Relaxed structures: MgIn9Ga2

In MgIn9Ga2, one Ga atom in 4 was replaced by Zn or Tl. All runs used one cell of 24 atoms, in which the atoms and the lattice relaxed.

MgIn9Ga2 (P4/mmm), relaxed in r2SCAN (doubtful: the k-mesh, or the interpolation on it, may be too coarse):
{"group": "P4/mmm", "cell": {"a": 4.511, "c": 14.29}, "sites": [["Ga", "2g", 0, 0, 0.3348], ["In", "1c", 0.5, 0.5, 0], ["In", "2e", 0, 0.5, 0.5], ["In", "2h", 0.5, 0.5, 0.3322], ["In", "4i", 0, 0.5, 0.1659], ["Mg", "1a", 0, 0, 0]]}

MgIn9Ga2 (P4/mmm), relaxed in PBEsol (doubtful: the k-mesh, or the interpolation on it, may be too coarse):
{"group": "P4/mmm", "cell": {"a": 4.49, "c": 14.138}, "sites": [["Ga", "2g", 0, 0, 0.3346], ["In", "1c", 0.5, 0.5, 0], ["In", "2e", 0, 0.5, 0.5], ["In", "2h", 0.5, 0.5, 0.3333], ["In", "4i", 0, 0.5, 0.1672], ["Mg", "1a", 0, 0, 0]]}

MgIn9Ga2 (P4/mmm), relaxed in r2SCAN+D3(BJ) (doubtful: the k-mesh, or the interpolation on it, may be too coarse):
{"group": "P4/mmm", "cell": {"a": 4.471, "c": 14.206}, "sites": [["Ga", "2g", 0, 0, 0.334], ["In", "1c", 0.5, 0.5, 0], ["In", "2e", 0, 0.5, 0.5], ["In", "2h", 0.5, 0.5, 0.3322], ["In", "4i", 0, 0.5, 0.1658], ["Mg", "1a", 0, 0, 0]]}

Zn substituting for Ga in MgIn9Ga2 (P4/mmm), 1 in 4, relaxed in r2SCAN (doubtful: the k-mesh, or the interpolation on it, may be too coarse):
{"group": "I4mm", "cell": {"a": 6.449, "c": 27.856}, "sites": [["Ga", "2a", 0, 0, 0.1677], ["Ga", "2a", 0, 0, 0.333], ["Ga", "2a", 0, 0, 0.6652], ["In", "4b", 0, 0.5, 0.167], ["In", "4b", 0, 0.5, 0.3339], ["In", "4b", 0, 0.5, 0.4995], ["In", "8c", 0.2481, 0.2481, 0.7513], ["In", "8c", 0.2486, 0.2486, 0.9155], ["In", "8c", 0.2497, 0.2497, 0.0834], ["Mg", "2a", 0, 0, 0], ["Mg", "2a", 0, 0, 0.499], ["Zn", "2a", 0, 0, 0.8336]]}

Zn substituting for Ga in MgIn9Ga2 (P4/mmm), 1 in 4, relaxed in PBEsol (doubtful: the k-mesh, or the interpolation on it, may be too coarse):
{"group": "I4mm", "cell": {"a": 6.41, "c": 27.616}, "sites": [["Ga", "2a", 0, 0, 0.1677], ["Ga", "2a", 0, 0, 0.3332], ["Ga", "2a", 0, 0, 0.666], ["In", "4b", 0, 0.5, 0.1672], ["In", "4b", 0, 0.5, 0.3334], ["In", "4b", 0, 0.5, 0.4996], ["In", "8c", 0.2483, 0.2483, 0.7512], ["In", "8c", 0.2485, 0.2485, 0.9151], ["In", "8c", 0.2498, 0.2498, 0.0838], ["Mg", "2a", 0, 0, 0.0001], ["Mg", "2a", 0, 0, 0.499], ["Zn", "2a", 0, 0, 0.8334]]}

Zn substituting for Ga in MgIn9Ga2 (P4/mmm), 1 in 4, relaxed in r2SCAN+D3(BJ) (doubtful: the k-mesh, or the interpolation on it, may be too coarse):
{"group": "I4mm", "cell": {"a": 6.386, "c": 27.735}, "sites": [["Ga", "2a", 0, 0, 0.1675], ["Ga", "2a", 0, 0, 0.3331], ["Ga", "2a", 0, 0, 0.6656], ["In", "4b", 0, 0.5, 0.1669], ["In", "4b", 0, 0.5, 0.3339], ["In", "4b", 0, 0.5, 0.4995], ["In", "8c", 0.2483, 0.2483, 0.7512], ["In", "8c", 0.2488, 0.2488, 0.9155], ["In", "8c", 0.2498, 0.2498, 0.0834], ["Mg", "2a", 0, 0, 0.4991], ["Mg", "2a", 0, 0, 0.9999], ["Zn", "2a", 0, 0, 0.8337]]}

Tl substituting for Ga in MgIn9Ga2 (P4/mmm), 1 in 4, relaxed in r2SCAN (doubtful: the k-mesh, or the interpolation on it, may be too coarse):
{"group": "I4mm", "cell": {"a": 6.515, "c": 28.098}, "sites": [["Ga", "2a", 0, 0, 0.1635], ["Ga", "2a", 0, 0, 0.3331], ["Ga", "2a", 0, 0, 0.668], ["In", "4b", 0, 0.5, 0.0011], ["In", "4b", 0, 0.5, 0.1648], ["In", "4b", 0, 0.5, 0.3343], ["In", "8c", 0.245, 0.245, 0.2471], ["In", "8c", 0.2455, 0.2455, 0.4197], ["In", "8c", 0.2496, 0.2496, 0.5831], ["Mg", "2a", 0, 0, 0.5023], ["Mg", "2a", 0, 0, 0], ["Tl", "2a", 0, 0, 0.8331]]}

Tl substituting for Ga in MgIn9Ga2 (P4/mmm), 1 in 4, relaxed in PBEsol (doubtful: the k-mesh, or the interpolation on it, may be too coarse):
{"group": "I4mm", "cell": {"a": 6.489, "c": 27.668}, "sites": [["Ga", "2a", 0, 0, 0.1643], ["Ga", "2a", 0, 0, 0.3329], ["Ga", "2a", 0, 0, 0.6675], ["In", "4b", 0, 0.5, 0.0011], ["In", "4b", 0, 0.5, 0.1653], ["In", "4b", 0, 0.5, 0.3337], ["In", "8c", 0.2455, 0.2455, 0.2473], ["In", "8c", 0.2457, 0.2457, 0.4189], ["In", "8c", 0.2498, 0.2498, 0.5838], ["Mg", "2a", 0, 0, 0.5022], ["Mg", "2a", 0, 0, 0], ["Tl", "2a", 0, 0, 0.8328]]}

Tl substituting for Ga in MgIn9Ga2 (P4/mmm), 1 in 4, relaxed in r2SCAN+D3(BJ) (doubtful: the k-mesh, or the interpolation on it, may be too coarse):
{"group": "I4mm", "cell": {"a": 6.378, "c": 28.534}, "sites": [["Ga", "2a", 0, 0, 0.1645], ["Ga", "2a", 0, 0, 0.3322], ["Ga", "2a", 0, 0, 0.6672], ["In", "4b", 0, 0.5, 0.0013], ["In", "4b", 0, 0.5, 0.1647], ["In", "4b", 0, 0.5, 0.3342], ["In", "8c", 0.2463, 0.2463, 0.4199], ["In", "8c", 0.2463, 0.2463, 0.2471], ["In", "8c", 0.25, 0.25, 0.083], ["Mg", "2a", 0, 0, 0.0003], ["Mg", "2a", 0, 0, 0.5023], ["Tl", "2a", 0, 0, 0.8332]]}
